Relaxed structures: PtSeTe

In a sheet of PtSeTe, every Pt atom was replaced by Ge, Sn, W or Re. Each began in the structure of PtSeTe, and the atoms and the in-plane lattice relaxed within its symmetry.

A sheet of PtSeTe, relaxed in r2SCAN+rVV10 (VASP):
6
Lattice="3.8492 0 0 -1.9246 3.3335 0 0 0 20.9676" pbc="T T F"
Se 1.925 1.111 6.094
Pt 0 0 7.402
Te 0 2.222 8.806
Te 1.925 1.111 12.162
Pt 0 0 13.565
Se 0 2.222 14.873

A sheet of PtSeTe, relaxed in rev-vdW-DF2 (Quantum ESPRESSO):
6
Lattice="3.9146 0 0 -1.9573 3.3901 0 0 0 20.9676" pbc="T T F"
Se 1.957 1.13 6.442
Pt 0 0 7.733
Te 0 2.26 9.128
Te 1.957 1.13 11.84
Pt 0 0 13.234
Se 0 2.26 14.525

A sheet of PtSeTe, relaxed in LDA (GPAW):
6
Lattice="3.8626 0 0 -1.9313 3.3451 0 0 0 20.9676" pbc="T T F"
Se 1.931 1.115 6.633
Pt 0 0 7.894
Te 0 2.23 9.223
Te 1.931 1.115 11.744
Pt 0 0 13.073
Se 0 2.23 14.334

A sheet of GeSeTe, relaxed in r2SCAN+rVV10 (VASP) (doubtful: two programs disagree under rev-vdW-DF2):
6
Lattice="3.688 0 0 -1.844 3.1939 0 0 0 20.8621" pbc="T T F"
Se 1.844 1.065 5.378
Ge 0 0 6.824
Te 0 2.129 8.655
Te 1.844 1.065 12.207
Ge 0 0 14.038
Se 0 2.129 15.484

A sheet of GeSeTe, relaxed in rev-vdW-DF2 (Quantum ESPRESSO) (doubtful: two programs disagree under rev-vdW-DF2):
6
Lattice="3.6343 0 0 -1.8171 3.1474 0 0 0 20.8621" pbc="T T F"
Se 1.817 1.049 5.306
Ge 0 0 6.777
Te 0 2.098 8.893
Te 1.817 1.049 11.969
Ge 0 0 14.086
Se 0 2.098 15.556

A sheet of GeSeTe, relaxed in LDA (GPAW):
6
Lattice="3.582 0 0 -1.791 3.1021 0 0 0 20.8621" pbc="T T F"
Se 1.791 1.034 5.543
Ge 0 0 6.995
Te 0 2.068 8.971
Te 1.791 1.034 11.891
Ge 0 0 13.867
Se 0 2.068 15.319

A sheet of SnSeTe, relaxed in r2SCAN+rVV10 (VASP):
6
Lattice="3.9631 0 0 -1.9815 3.4321 0 0 0 21.3597" pbc="T T F"
Se 1.982 1.144 5.645
Sn 0 0 7.19
Te 0 2.288 8.993
Te 1.982 1.144 12.367
Sn 0 0 14.17
Se 0 2.288 15.714

A sheet of SnSeTe, relaxed in rev-vdW-DF2 (Quantum ESPRESSO):
6
Lattice="3.9713 0 0 -1.9856 3.4392 0 0 0 21.3597" pbc="T T F"
Se 1.986 1.146 5.717
Sn 0 0 7.288
Te 0 2.293 9.154
Te 1.986 1.146 12.206
Sn 0 0 14.072
Se 0 2.293 15.643

A sheet of SnSeTe, relaxed in LDA (GPAW):
6
Lattice="3.8858 0 0 -1.9429 3.3652 0 0 0 21.3597" pbc="T T F"
Se 1.943 1.122 5.861
Sn 0 0 7.405
Te 0 2.243 9.254
Te 1.943 1.122 12.106
Sn 0 0 13.954
Se 0 2.243 15.498

A sheet of WSeTe, unstable to distortion according to a learned potential, relaxed in r2SCAN+rVV10 (VASP):
6
Lattice="3.3936 0 0 -1.6968 2.939 0 0 0 21.2664" pbc="T T F"
Se 1.697 0.98 5.156
W 0 0 6.771
Te 0 1.959 8.701
Te 1.697 0.98 12.565
W 0 0 14.496
Se 0 1.959 16.111

A sheet of WSeTe, unstable to distortion according to a learned potential, relaxed in rev-vdW-DF2 (Quantum ESPRESSO):
6
Lattice="3.3817 0 0 -1.6909 2.9287 0 0 0 21.2664" pbc="T T F"
Se 1.691 0.976 5.13
W 0 0 6.769
Te 0 1.952 8.74
Te 1.691 0.976 12.526
W 0 0 14.497
Se 0 1.952 16.136

A sheet of WSeTe, unstable to distortion according to a learned potential, relaxed in LDA (GPAW):
6
Lattice="3.2984 0 0 -1.6492 2.8565 0 0 0 21.2664" pbc="T T F"
Se 1.649 0.952 5.158
W 0 0 6.794
Te 0 1.904 8.741
Te 1.649 0.952 12.525
W 0 0 14.473
Se 0 1.904 16.109

A sheet of ReSeTe, unstable to distortion according to a learned potential, relaxed in r2SCAN+rVV10 (VASP):
6
Lattice="3.2917 0 0 -1.6459 2.8507 0 0 0 21.1731" pbc="T T F"
Se 1.646 0.95 5.09
Re 0 0 6.691
Te 0 1.9 8.735
Te 1.646 0.95 12.438
Re 0 0 14.482
Se 0 1.9 16.084

A sheet of ReSeTe, unstable to distortion according to a learned potential, relaxed in rev-vdW-DF2 (Quantum ESPRESSO):
6
Lattice="3.2832 0 0 -1.6416 2.8434 0 0 0 21.1731" pbc="T T F"
Se 1.642 0.948 5.079
Re 0 0 6.7
Te 0 1.896 8.786
Te 1.642 0.948 12.387
Re 0 0 14.473
Se 0 1.896 16.094

A sheet of ReSeTe, unstable to distortion according to a learned potential, relaxed in LDA (GPAW):
6
Lattice="3.2044 0 0 -1.6022 2.7751 0 0 0 21.1731" pbc="T T F"
Se 1.602 0.925 5.145
Re 0 0 6.773
Te 0 1.85 8.817
Te 1.602 0.925 12.356
Re 0 0 14.4
Se 0 1.85 16.028

A sheet of GeSeTe, held on the lattice of PtSeTe, relaxed in r2SCAN+rVV10 (VASP):
6
Lattice="3.8499 0 0 -1.925 3.3341 0 0 0 20.9676" pbc="T T F"
Se 1.925 1.111 6.01
Ge 0 0 7.42
Te 0 2.223 9.321
Te 1.925 1.111 11.647
Ge 0 0 13.547
Se 0 2.223 14.957

A sheet of GeSeTe, held on the lattice of PtSeTe, relaxed in rev-vdW-DF2 (Quantum ESPRESSO):
6
Lattice="3.9149 0 0 -1.9574 3.3904 0 0 0 20.9676" pbc="T T F"
Se 1.957 1.13 5.899
Ge 0 0 7.294
Te 0 2.26 9.37
Te 1.957 1.13 11.598
Ge 0 0 13.674
Se 0 2.26 15.068

A sheet of GeSeTe, held on the lattice of PtSeTe, relaxed in LDA (GPAW):
6
Lattice="3.8628 0 0 -1.9314 3.3453 0 0 0 20.9676" pbc="T T F"
Se 1.931 1.115 6.141
Ge 0 0 7.519
Te 0 2.23 9.377
Te 1.931 1.115 11.59
Ge 0 0 13.448
Se 0 2.23 14.827
